Relaxed structures: CuYO2

Films of CuYO2 with (11-20) faces were cut to different thicknesses. Each has the bulk's composition, and bare surfaces. The in-plane lattice was held at the bulk's, and all atoms relaxed.

CuYO2 (R-3m), relaxed in PBE (CP2K):
{"group": "R-3m", "cell": {"a": 3.569, "c": 17.164}, "sites": [["Cu", "3a", 0, 0, 0], ["O", "6c", 0, 0, 0.1072], ["Y", "3b", 0, 0, 0.5]]}

The (11-20) surface of CuYO2 (R-3m), 3.5 Å film, relaxed in PBEsol (VASP):
8
Lattice="5.9974 -0.0001 0 -2.0561 5.7242 0 0 0 14.7558" pbc="T T F"
O 3.38 2.041 6.443
O 0.561 3.683 6.443
Cu -1.028 2.862 6.488
Y 2.999 0 6.977
Y 1.971 2.862 7.779
Cu 0 0 8.268
O 1.589 0.821 8.313
O 2.352 4.903 8.313

The (11-20) surface of CuYO2 (R-3m), 3.5 Å film, relaxed in PBE (CP2K):
8
Lattice="6.0813 -0.0051 0 -2.0896 5.8175 0 0 0 14.7558" pbc="T T F"
O 3.428 2.051 6.436
Cu -1.045 2.909 6.445
O 0.564 3.761 6.436
Y 3.041 -0.003 6.996
Y 1.996 2.906 7.76
Cu 0 0 8.31
O 1.609 0.853 8.32
O 2.383 4.96 8.32

The (11-20) surface of CuYO2 (R-3m), 5.3 Å film, relaxed in PBEsol (VASP):
12
Lattice="5.9974 -0.0001 0 -2.0561 5.7242 0 0 0 16.5116" pbc="T T F"
Y 2.999 0 6.618
O 3.344 2.101 6.617
O 0.597 3.623 6.617
Cu -1.028 2.862 6.723
Cu 0 0 8.256
O 1.702 0.558 8.256
Y 1.971 2.862 8.256
O 2.239 5.166 8.256
Cu -1.028 2.862 9.788
Y 2.999 0 9.893
O 3.344 2.101 9.894
O 0.597 3.623 9.894

The (11-20) surface of CuYO2 (R-3m), 5.3 Å film, relaxed in PBE (CP2K):
12
Lattice="6.0813 -0.0051 0 -2.0896 5.8175 0 0 0 16.5116" pbc="T T F"
Y 3.041 -0.003 6.599
O 3.385 2.121 6.596
O 0.607 3.692 6.596
Cu -1.045 2.909 6.652
Cu 0 0 8.256
O 1.729 0.572 8.256
Y 1.996 2.906 8.256
O 2.262 5.24 8.256
Y 3.041 -0.003 9.912
O 3.385 2.121 9.915
Cu -1.045 2.909 9.86
O 0.607 3.692 9.915

The (11-20) surface of CuYO2 (R-3m), 7.0 Å film, relaxed in PBEsol (VASP):
16
Lattice="5.9974 -0.0001 0 -2.0561 5.7242 0 0 0 18.2674" pbc="T T F"
O 3.351 2.103 6.569
O 0.59 3.621 6.569
Y 2.999 0 6.737
Cu -1.028 2.862 6.672
Y 1.971 2.862 8.085
O 1.697 0.604 8.304
O 2.244 5.12 8.304
Cu 0 0 8.387
Cu -1.028 2.862 9.88
O 3.272 2.258 9.963
O 0.669 3.466 9.963
Y 2.999 0 10.182
Y 1.971 2.862 11.531
Cu 0 0 11.596
O 1.618 0.759 11.698
O 2.323 4.965 11.698

The (11-20) surface of CuYO2 (R-3m), 7.0 Å film, relaxed in PBE (CP2K):
16
Lattice="6.0813 -0.0051 0 -2.0896 5.8175 0 0 0 18.2674" pbc="T T F"
O 3.39 2.124 6.531
O 0.602 3.688 6.531
Cu -1.045 2.909 6.581
Y 3.041 -0.003 6.709
Y 1.996 2.906 8.053
Cu 0 0 8.339
O 1.725 0.619 8.288
O 2.266 5.193 8.288
Cu -1.045 2.909 9.928
O 3.311 2.285 9.979
O 0.681 3.528 9.979
Y 3.041 -0.003 10.214
Y 1.996 2.906 11.559
Cu 0 0 11.687
O 1.647 0.779 11.736
O 2.345 5.033 11.736
